LiHfZr2 (Pmm2)

The starting structure is that of HfZr (P-6m2), with half of the Hf replaced by Li in one ordered arrangement.

Structure relaxed by PBEsol in the program GPAW. Relaxed separately: the machine-learned potential MACE-MPA-0.

Computing times, on virtual CPUs of a shared server
Method | k-points | One run
PBEsol (GPAW) | 13×8×7 | 1.9 min on 2 CPUs
SCAN (VASP) | 13×8×7 | not given
MACE-MPA-0 | n/a | under 1 s on 1 CPU
One run is the wall time to compute the 4-atom cell from scratch, at fixed geometry with those k-points, plus any analysis of its bands, orbitals and charges, which differs between methods.

The density of states is a broadened average over interpolated bands, and can be 20% or more from the value at the Fermi level itself. The Fermi velocity is from interpolated bands, which at times puts it 10 to 20% too low. The k-mesh alone can make changes of about 3% in the density of states, so its trend here is hardly resolved.

Property | PBEsol | MACE-MPA-0
Formation energy (eV/atom) | 0.253 | 0.214
Volume per atom (Å³) | 20.92 | 21.53
Density of states at E_F (states/eV per atom) | 1.23 | n/a
Mean Fermi velocity (10⁵ m/s) | 2.4 | n/a

It has no band gap in PBEsol, and the states at the Fermi level are mainly Zr d and Hf d.

At 0 K, MACE-MPA-0 finds almost no stiffness against one strain. In PBEsol it is unstable against its elements.

data_LiHfZr2
_symmetry_space_group_name_H-M 'Pmm2'
_symmetry_Int_Tables_number 25
_cell_length_a 3.016
_cell_length_b 5.047
_cell_length_c 5.498
_cell_angle_alpha 90
_cell_angle_beta 90
_cell_angle_gamma 90
loop_
_atom_site_label
_atom_site_fract_x
_atom_site_fract_y
_atom_site_fract_z
Li1 0.5 0.5 0.1765
Zr1 0 0 0.9945
Zr2 0.5 0 0.5018
Hf1 0 0.5 0.6605